Relaxed structures: HfSnGe2O8

One point defect at a time was put into HfSnGe2O8: Ge vacancy; Sn-on-Ge antisite. The perfect cell has 36 atoms. Its lattice was held, and the atoms relaxed.

A neutral Sn-on-Ge antisite in HfSnGe2O8 (C222), 36-atom cell, relaxed in PBE (VASP):
36
Lattice="7.7774 -0.0002 0 -1.9445 5.8331 5.0048 1.9445 -5.8331 5.0048" pbc="T T T"
O 3.89 -0.077 2.06
O -0.002 0.008 2.138
Ge 3.874 -1.969 2.477
Ge 7.786 -1.914 2.513
Ge 0.002 1.942 2.547
Sn 3.894 1.945 2.488
O 5.837 -1.928 2.847
O 1.938 -1.95 2.877
O 1.868 1.93 2.924
O 5.912 1.957 2.927
O 3.889 -1.9 4.372
O 7.775 -1.916 4.401
O 0.011 1.948 4.467
O 3.892 1.948 4.543
Hf 5.828 -1.911 4.95
Hf 9.717 -5.824 5.008
Sn 1.948 -1.961 5.009
Hf 1.937 1.916 5.057
Sn 5.858 1.971 5.062
O 5.829 -3.881 5.434
O 1.941 -3.901 5.631
O 1.936 -0.018 5.633
O 5.839 0.021 5.586
O 1.922 3.853 5.584
O 5.851 3.918 5.632
O 1.947 -1.958 7.145
O 5.833 -1.861 7.078
O 1.931 1.939 7.164
O 5.842 1.953 7.169
Ge 1.931 -0.036 7.515
Ge 5.845 0.026 7.483
O 0.005 0.005 7.88
O 3.879 -0.013 7.851
O 1.925 -0.04 9.403
O 5.848 -0.024 9.38
Sn 3.89 -0.037 9.948
